Relaxed structures: MnCo2Ge

In MnCo2Ge, a fraction x of the Mn atoms was replaced by Cr. Every composition used one cell of 12 atoms with 3 of these sites, and the atoms and the lattice relaxed.

MnCo2Ge (Cmmm), spin-polarized, relaxed in PBEsol (GPAW):
{"group": "Cmmm", "cell": {"a": 5.526, "b": 5.529, "c": 3.003}, "sites": [["Co", "4f", 0.25, 0.25, 0.5], ["Ge", "2b", 0, 0.5, 0], ["Mn", "2a", 0, 0, 0]]}

CrCo2Ge (Cmmm), spin-polarized, relaxed in PBEsol (GPAW):
{"group": "Cmmm", "cell": {"a": 5.553, "b": 5.556, "c": 2.969}, "sites": [["Co", "4f", 0.25, 0.25, 0.5], ["Cr", "2a", 0, 0, 0], ["Ge", "2b", 0, 0.5, 0]]}
